TaWCo6 (Fm-3m)

TaWCo6 was derived from TaNbCo6 (Fm-3m; itself made from TaCo3 by substitution) by replacing Nb by W.

Structure relaxed by r2SCAN in the program VASP. Relaxed separately: PBEsol (Quantum ESPRESSO), the machine-learned potential MACE-MPA-0 and revTPSS (VASP).

Computing times, on virtual CPUs of a shared Intel Xeon server
Method | k-points | One run
r2SCAN (VASP) | 9×9×9 | not given
r2SCAN (GPAW) | 9×9×9 | 6.7 min on 8 CPUs
PBEsol (Quantum ESPRESSO) | 9×9×9 | not given
revTPSS (VASP) | 9×9×9 | not given
MACE-MPA-0 | n/a | under 1 s on 1 CPU
One run is the wall time to compute the 8-atom cell from scratch, at fixed geometry with those k-points, plus any analysis of its bands, orbitals and charges, which differs between methods.

The properties listed below are for a state with no moment on Co. The density of states is a broadened average over interpolated bands, and can be 20% or more from the value at the Fermi level itself. A review of the runs doubts the density of states, as the average over energy may be far from the value at the Fermi level itself, and can even change the other way.

Property | r2SCAN | PBEsol | MACE-MPA-0 | revTPSS
Formation energy (eV/atom) | 0.030 | −0.161 | −0.135 | −0.142
Volume per atom (Å³) | 11.47 | 11.32 | 11.92 | 11.35
Bulk modulus (GPa) | n/a | n/a | 237 | n/a
Density of states at E_F (states/eV per atom) | 0.85 | 0.91 | n/a | 0.88

It has no band gap in r2SCAN, and the states at the Fermi level are mainly Co d.

At 0 K, MACE-MPA-0 finds no imaginary vibration in a supercell of 64 atoms. In r2SCAN it is unstable against its elements.

The crystal is cubic (Fm-3m). Its primitive cell in fractional coordinates:
a, b, c = 5.063, 5.063, 5.063 Å; α, β, γ = 60°, 60°, 60°
Co 0.5 0 0
Co 0 0 0.5
Co 0 0.5 0
Co 0 0.5 0.5
Co 0.5 0.5 0
Co 0.5 0 0.5
W 0.5 0.5 0.5
Ta 0 0 0